Relaxed structures: ZrTa3AlC5

A uniaxial stress strained ZrTa3AlC5 along [0001]. Positive strain is tensile. The atoms and the rest of the lattice relaxed, so that the only stress is the imposed one.

ZrTa3AlC5 (R3m), relaxed in LDA (VASP):
{"group": "R3m", "cell": {"a": 3.137, "c": 38.326}, "sites": [["Al", "3a", 0, 0, 0.7995], ["C", "3a", 0, 0, 0.1011], ["C", "3a", 0, 0, 0.3028], ["C", "3a", 0, 0, 0.4977], ["C", "3a", 0, 0, 0.7021], ["C", "3a", 0, 0, 0.8963], ["Ta", "3a", 0, 0, 0.0021], ["Ta", "3a", 0, 0, 0.1967], ["Ta", "3a", 0, 0, 0.402], ["Zr", "3a", 0, 0, 0.5995]]}

ZrTa3AlC5 (R3m), -0.75% uniaxial strain along [0001], relaxed in LDA (VASP):
{"group": "R3m", "cell": {"a": 3.142, "c": 38.038}, "sites": [["Al", "3a", 0, 0, 0.2005], ["C", "3a", 0, 0, 0.1037], ["C", "3a", 0, 0, 0.2978], ["C", "3a", 0, 0, 0.5024], ["C", "3a", 0, 0, 0.6972], ["C", "3a", 0, 0, 0.8988], ["Ta", "3a", 0, 0, 0.5979], ["Ta", "3a", 0, 0, 0.8034], ["Ta", "3a", 0, 0, 0.9978], ["Zr", "3a", 0, 0, 0.4005]]}

ZrTa3AlC5 (R3m), -1.5% uniaxial strain along [0001], relaxed in LDA (VASP):
{"group": "R3m", "cell": {"a": 3.148, "c": 37.751}, "sites": [["Al", "3a", 0, 0, 0.7995], ["C", "3a", 0, 0, 0.1012], ["C", "3a", 0, 0, 0.3028], ["C", "3a", 0, 0, 0.4975], ["C", "3a", 0, 0, 0.7022], ["C", "3a", 0, 0, 0.8963], ["Ta", "3a", 0, 0, 0.0022], ["Ta", "3a", 0, 0, 0.1965], ["Ta", "3a", 0, 0, 0.4022], ["Zr", "3a", 0, 0, 0.5995]]}

ZrTa3AlC5 (R3m), -2.25% uniaxial strain along [0001], relaxed in LDA (VASP):
{"group": "R3m", "cell": {"a": 3.153, "c": 37.464}, "sites": [["Al", "3a", 0, 0, 0.2005], ["C", "3a", 0, 0, 0.1037], ["C", "3a", 0, 0, 0.2977], ["C", "3a", 0, 0, 0.5025], ["C", "3a", 0, 0, 0.6972], ["C", "3a", 0, 0, 0.8987], ["Ta", "3a", 0, 0, 0.5977], ["Ta", "3a", 0, 0, 0.8036], ["Ta", "3a", 0, 0, 0.9978], ["Zr", "3a", 0, 0, 0.4005]]}

ZrTa3AlC5 (R3m), -2.25% uniaxial strain along [0001], other dimensions held, relaxed in LDA (VASP):
{"group": "R3m", "cell": {"a": 3.137, "c": 37.464}, "sites": [["Al", "3a", 0, 0, 0.2005], ["C", "3a", 0, 0, 0.1037], ["C", "3a", 0, 0, 0.2977], ["C", "3a", 0, 0, 0.5026], ["C", "3a", 0, 0, 0.6973], ["C", "3a", 0, 0, 0.8986], ["Ta", "3a", 0, 0, 0.5976], ["Ta", "3a", 0, 0, 0.8036], ["Ta", "3a", 0, 0, 0.9978], ["Zr", "3a", 0, 0, 0.4005]]}
